TaNbRuCu (P2/m)

The starting structure is that of TaRu (P4/mmm), with 1/2 of the Ta replaced by Nb and 1/2 of the Ru replaced by Cu in one ordered arrangement.

Method
r2SCAN: meta-GGA DFT, gave the structure
HSE06: hybrid DFT, relaxed for itself

Computing times, on virtual CPUs of a shared AMD EPYC server
Method | k-points | One run
r2SCAN | 8×12×8 | 68 s on 1 CPU
r2SCAN+rVV10 | 8×12×8 | 68 s on 2 CPUs
HSE06 | 7×10×7 | 41 s on 4 CPUs
PBEsol+DMFT (w2dynamics) | 12×8×8 | not given
One run is the wall time to compute the 4-atom cell from scratch, at fixed geometry with those k-points, plus any analysis of its bands, orbitals and charges, which differs between methods. DMFT's k-points and times are for primitive cells, which can have fewer atoms, and one run covers its bands and all the iterations of its loop.

The plasma energy is the unscreened one, from the bands' slopes on the Fermi surface, which was sampled on a fine grid of its own, and not on the k-mesh. It is not the plasmon's energy, which is shifted by transitions between bands. Among metals that have been measured, Drude fits to optical data mostly come within 10% of such values for simple and noble metals. They are up to about 40% lower for transition metals and their compounds, and lower still for strongly correlated ones. The mean over directions is a root mean square. Spin-orbit coupling can matter with Ta: in tests on metals with 5d elements, it lowered the plasma energy by 5% typically and 17% at most. The product ρλ of resistivity and mean free path follows from the Fermi surface alone, which was sampled on a fine grid of its own, and not on the k-mesh. It assumes one mean free path λ for all electrons, and gives neither ρ nor λ by itself. The smaller it is, the less resistivity a thin film's or wire's surfaces add. As a guide to real films it is rough: among metals that have been measured, fits to resistivity against thickness match it for some, and are larger for most, at times tenfold. The mean over directions is a harmonic one. Spin-orbit coupling can matter with Ta: in tests on W and Pt, it raised ρλ by 10 to 25%. HSE06 tends to make a metal's bands too wide and its moments too large, so a GGA is often nearer to measurement.

Structure
The crystal is monoclinic (P2/m). Its primitive cell in fractional coordinates:
a, b, c = 4.612, 2.997, 4.608 Å; α, β, γ = 90°, 105.8°, 90°
Cu 0.5 0 0.5
Nb 0.5 0.5 0
Ru 0 0 0
Ta 0 0.5 0.5

Stability
At 0 K, HSE06 finds no imaginary vibration at the zone centre, though the machine-learned potential MACE-MPA-0 finds it unstable, with imaginary vibration in a supercell of 64 atoms (down to 41i cm⁻¹).

Properties
Property | r2SCAN | HSE06
Formation energy (eV/atom) | −0.092 | −0.121
Volume per atom (Å³) | 15.32 | 15.28
Drude plasma energy (mean over directions), in eV | 5.86 | n/a
Resistivity times mean free path, ρλ (mean over directions), in 10⁻¹⁶ Ω m² | 8.38 | n/a

It has no band gap in r2SCAN, and the states at the Fermi level are mainly Nb d, Ta d and Ru d. It has none in HSE06 either. Dynamical mean-field theory (PBEsol+DMFT in w2dynamics; U = 3 eV and J = 0.48 eV on Nb d; U = 4.7 eV and J = 0.62 eV on Ru d) describes the paramagnet at 600 K. Such results depend on U and J. The paramagnet is a Fermi liquid. It has a mass enhancement of 1.1 and no large unscreened d moment.